SrMn3Ir4O12 (Im-3)

The starting structure is that of CaCu3Ir4O12 (Im-3), with Cu replaced by Mn, and Ca replaced by Sr.

VASP relaxed the atoms and the lattice in PBE+U, with PBE PAW potentials (O, Mn_pv, Sr_sv, Ir), a 520 eV cutoff, Gaussian smearing of 0.05 eV, U = 3.9 eV on Mn d and 4×4×4 k-points along the computed cell's own vectors. r2SCAN was run once at that geometry, with no U, from the same starting spins. The spins are collinear and spin–orbit coupling is left out, so no moment has an orbital part. An atom's moment is the part within a sphere round it, so the atoms' moments needn't add up to the cell's. In a test, such moments on V to Ni lay typically 0.2 to 0.4 μB from measured ordered moments. In a test, a search of spin orders like the one below ended with antiparallel spins for three in four known antiferromagnets, and with parallel ones for seven in eight ferromagnets.

Computing times, on virtual CPUs of a shared server
Method | k-points | Work | Runs | Total CPU time
PBE+U (VASP) | 4×4×4 | 1 cell of 20 atoms, relaxed | 5 | 75 min
r2SCAN (VASP) | 4×4×4 | 1 cell of 20 atoms, fixed geometry | 1 | 96 min
A total includes any relaxation, mostly from another method's geometry, and further runs for band edges, spin states, other properties or references, whose cells and meshes can differ.

A machine-learned potential finds that the relaxed structure, once disturbed, distorts and gains about 8 meV per atom or more. In a metal, r2SCAN tends to overstate moments. The PBE+U formation energy is against the pure elements, each relaxed by the same method but with no U on Mn. It includes the fitted corrections of Wang et al. (2021) that the Materials Project uses: −0.687 eV for each O and −1.668 eV for each Mn. In a test on known compounds, such values lay typically 0.05 eV per atom from measured enthalpies, and over 0.18 in one case of ten. It doesn't show whether the crystal is stable against other compounds.

The crystal is cubic, Im-3 (No. 204), with a = 7.673 Å. These and the sites are of the conventional cell, and the computed one has 20 atoms.

Element | Site | Position | Spin moment in PBE+U (μB) | Spin moment in r2SCAN (μB)
O | 24g | 0, 0.1774, 0.3102 | −0.07 | −0.04
Mn | 6b | 0, 0, 1/2 | 4.22 | 3.93
Sr | 2a | 0, 0, 0 | 0.01 | 0.01
Ir | 8c | 1/4, 1/4, 1/4 | −0.31 | −0.21

Net spin moment of the 20-atom cell: PBE+U gives 11.00 μB, r2SCAN gives 11.00 μB
Formation energy: PBE+U gives −1.610 eV/atom
Volume: PBE+U gives 11.29 Å³ per atom

In PBE+U the state given has parallel spins, and no gap or one of under 0.1 eV. Its spins started with sizes of 5 μB on Mn and 1 μB on Ir. The crystal was first relaxed from a start with parallel spins, and one other pattern of signs was then tried at that geometry. The first state is the one given. The other had antiparallel spins that don't cancel, with a net moment of 2.90 μB for this cell, and lay 21 meV per atom of Mn above it. An order that wasn't tried may lie lower. The relaxation kept the symmetry of the atoms and their starting spins. Any distortions of under 0.02 Å were then averaged out.